Relaxed structures: SnZnSe2

In SnZnSe2, one Se atom in 14 (next to 3 Sn) was replaced by Br or Bi. All runs used one cell of 28 atoms, in which the atoms and the lattice relaxed.

Br substituting for Se (next to 3 Sn) in SnZnSe2 (R3m), 1 in 14, spin-polarized, relaxed in PBE+D3(BJ) (VASP):
{"group": "R3", "cell": {"a": 10.584, "c": 23.507}, "sites": [["Br", "3a", 0, 0, 0.8868], ["Se", "3a", 0, 0, 0.0877], ["Se", "9b", 0.0431, 0.2347, 0.7551], ["Se", "9b", 0.0482, 0.2372, 0.5422], ["Se", "9b", 0.1395, 0.7124, 0.8778], ["Se", "9b", 0.1463, 0.7135, 0.0844], ["Sn", "3a", 0, 0, 0.6061], ["Sn", "9b", 0.0478, 0.2418, 0.2711], ["Sn", "9b", 0.1229, 0.7229, 0.6128], ["Zn", "3a", 0, 0, 0.7237], ["Zn", "9b", 0.0479, 0.2405, 0.3876], ["Zn", "9b", 0.1416, 0.7161, 0.7329]]}

Bi substituting for Se (next to 3 Sn) in SnZnSe2 (R3m), 1 in 14, relaxed in PBE+D3(BJ) (VASP):
{"group": "R3", "cell": {"a": 10.555, "c": 23.504}, "sites": [["Bi", "3a", 0, 0, 0.004], ["Se", "3a", 0, 0, 0.2276], ["Se", "9b", 0.0427, 0.237, 0.6892], ["Se", "9b", 0.0485, 0.2349, 0.8962], ["Se", "9b", 0.141, 0.7155, 0.234], ["Se", "9b", 0.1441, 0.7089, 0.0251], ["Sn", "3a", 0, 0, 0.7469], ["Sn", "9b", 0.0459, 0.2375, 0.4214], ["Sn", "9b", 0.1437, 0.7149, 0.749], ["Zn", "3a", 0, 0, 0.8594], ["Zn", "9b", 0.0481, 0.2366, 0.5396], ["Zn", "9b", 0.1413, 0.7136, 0.8648]]}
